Relaxed structures: CaCo2O4

Biaxial strain was applied to CaCo2O4 in the (001) plane. Positive strain is tensile. Indices refer to the conventional cell of the ordered crystal (Cmcm). The atoms and the rest of the lattice relaxed, so that the only stress is the imposed one.

CaCo2O4 (Cmcm), -0.75% biaxial strain in the (001) plane, relaxed in LDA:
{"group": "Cmcm", "cell": {"a": 2.875, "b": 9.259, "c": 9.411}, "sites": [["Ca", "4c", 0, 0.39, 0.75], ["Co", "8f", 0, 0.1398, 0.5694], ["O", "4b", 0, 0.5, 0], ["O", "4c", 0, 0.0638, 0.75], ["O", "8f", 0, 0.2367, 0.104]]}

CaCo2O4 (Cmcm), -1.5% biaxial strain in the (001) plane, relaxed in LDA:
{"group": "Cmcm", "cell": {"a": 2.853, "b": 9.189, "c": 9.479}, "sites": [["Ca", "4c", 0, 0.3896, 0.75], ["Co", "8f", 0, 0.1397, 0.5693], ["O", "4b", 0, 0.5, 0], ["O", "4c", 0, 0.0649, 0.75], ["O", "8f", 0, 0.2357, 0.1036]]}

CaCo2O4 (Cmcm), -2.25% biaxial strain in the (001) plane, relaxed in LDA:
{"group": "Cmcm", "cell": {"a": 2.831, "b": 9.119, "c": 9.55}, "sites": [["Ca", "4c", 0, 0.3892, 0.75], ["Co", "8f", 0, 0.1396, 0.5693], ["O", "4b", 0, 0.5, 0], ["O", "4c", 0, 0.0661, 0.75], ["O", "8f", 0, 0.2347, 0.1032]]}

CaCo2O4 (Cmcm), -2.25% biaxial strain in the (001) plane, other dimensions held, relaxed in LDA:
{"group": "Cmcm", "cell": {"a": 2.831, "b": 9.119, "c": 9.346}, "sites": [["Ca", "4c", 0, 0.3887, 0.75], ["Co", "8f", 0, 0.139, 0.569], ["O", "4b", 0, 0.5, 0], ["O", "4c", 0, 0.0637, 0.75], ["O", "8f", 0, 0.2363, 0.1048]]}
